Relaxed structures: NbS

In NbS, a fraction x of the Nb atoms was replaced by V. Every composition used one cell of 6 atoms with 3 of these sites, and the atoms and the lattice relaxed.

Nb2VS3 (R32), relaxed in PBEsol (VASP):
{"group": "R32", "cell": {"a": 5.582, "c": 9.641}, "sites": [["Nb", "6c", 0, 0, 0.3352], ["S", "9e", 0, 0.3424, 0.5], ["V", "3a", 0, 0, 0]]}

Nb2VS3 (R32), relaxed in LDA (ABINIT):
{"group": "R32", "cell": {"a": 5.554, "c": 9.577}, "sites": [["Nb", "6c", 0, 0, 0.3353], ["S", "9e", 0, 0.343, 0.5], ["V", "3a", 0, 0, 0]]}

Nb2VS3 (R32), relaxed in SCAN (VASP):
{"group": "R32", "cell": {"a": 5.65, "c": 9.749}, "sites": [["Nb", "6c", 0, 0, 0.3348], ["S", "9e", 0, 0.3426, 0.5], ["V", "3a", 0, 0, 0]]}

Nb2VS3 (R32), relaxed in TM (VASP):
{"group": "R32", "cell": {"a": 5.596, "c": 9.733}, "sites": [["Nb", "6c", 0, 0, 0.3354], ["S", "9e", 0, 0.3426, 0.5], ["V", "3a", 0, 0, 0]]}

NbV2S3 (R32), relaxed in PBEsol (VASP):
{"group": "R32", "cell": {"a": 5.495, "c": 9.402}, "sites": [["Nb", "3a", 0, 0, 0], ["S", "9e", 0, 0.3232, 0.5], ["V", "6c", 0, 0, 0.3321]]}

NbV2S3 (R32), relaxed in LDA (ABINIT):
{"group": "R32", "cell": {"a": 5.462, "c": 9.327}, "sites": [["Nb", "3a", 0, 0, 0], ["S", "9e", 0, 0.3225, 0.5], ["V", "6c", 0, 0, 0.332]]}

NbV2S3 (R32), relaxed in SCAN (VASP):
{"group": "R32", "cell": {"a": 5.555, "c": 9.489}, "sites": [["Nb", "3a", 0, 0, 0], ["S", "9e", 0, 0.3227, 0.5], ["V", "6c", 0, 0, 0.3329]]}

NbV2S3 (R32), relaxed in TM (VASP):
{"group": "R32", "cell": {"a": 5.513, "c": 9.494}, "sites": [["Nb", "3a", 0, 0, 0], ["S", "9e", 0, 0.3234, 0.5], ["V", "6c", 0, 0, 0.3316]]}

VS (P-6m2), relaxed in LDA (ABINIT):
{"group": "P-6m2", "cell": {"a": 3.085, "c": 3.019}, "sites": [["S", "1d", "1/3", "2/3", 0.5], ["V", "1a", 0, 0, 0]]}

VS (P-6m2), relaxed in SCAN (VASP):
{"group": "P-6m2", "cell": {"a": 3.131, "c": 3.072}, "sites": [["S", "1d", "1/3", "2/3", 0.5], ["V", "1a", 0, 0, 0]]}

VS (P-6m2), relaxed in TM (VASP):
{"group": "P-6m2", "cell": {"a": 3.12, "c": 3.081}, "sites": [["S", "1d", "1/3", "2/3", 0.5], ["V", "1a", 0, 0, 0]]}
